Crystal record: VW3C2N2 (P-3m1)

This crystal was built from VMo3C2N2 (P-3m1; itself made from MoN by substitution) by replacing Mo by W.

The geometry is from PBEsol (Quantum ESPRESSO, 50 Ry cutoff) under symmetry constraints. Values from the machine-learned potential MACE-MPA-0 follow a separate relaxation.

Computing times, on virtual CPUs of a shared server
Method | k-points | One run
PBEsol (Quantum ESPRESSO) | 15×15×4 | 92 s on 4 CPUs
r2SCAN (VASP) | 15×15×4 | not given
MACE-MPA-0 | n/a | under 1 s on 1 CPU
One run is the wall time to compute the 8-atom cell from scratch, at fixed geometry with those k-points, plus any analysis of its bands, orbitals and charges, which differs between methods.

The formation energy's elemental references include diamond-cubic C. The density of states is a broadened average over interpolated bands, and can be 20% or more from the value at the Fermi level itself.

Formation energy (eV/atom): PBEsol gives −0.423, MACE-MPA-0 gives −0.185
Volume per atom (Å³): PBEsol gives 9.82, MACE-MPA-0 gives 9.95
Bulk modulus (GPa): MACE-MPA-0 gives 399
Density of states at E_F (states/eV per atom): PBEsol gives 0.31

It has no band gap in PBEsol, and the states at the Fermi level are mainly V d and W d.

At 0 K, MACE-MPA-0 finds no imaginary vibration in a supercell of 32 atoms.

data_VW3C2N2
_symmetry_space_group_name_H-M 'P-3m1'
_symmetry_Int_Tables_number 164
_cell_length_a 2.847
_cell_length_b 2.847
_cell_length_c 11.199
_cell_angle_alpha 90
_cell_angle_beta 90
_cell_angle_gamma 120
loop_
_atom_site_label
_atom_site_fract_x
_atom_site_fract_y
_atom_site_fract_z
C1 0.6667 0.3333 0.3795
N1 0.6667 0.3333 0.131
V1 0 0 0.5
W1 0 0 0.257
W2 0 0 0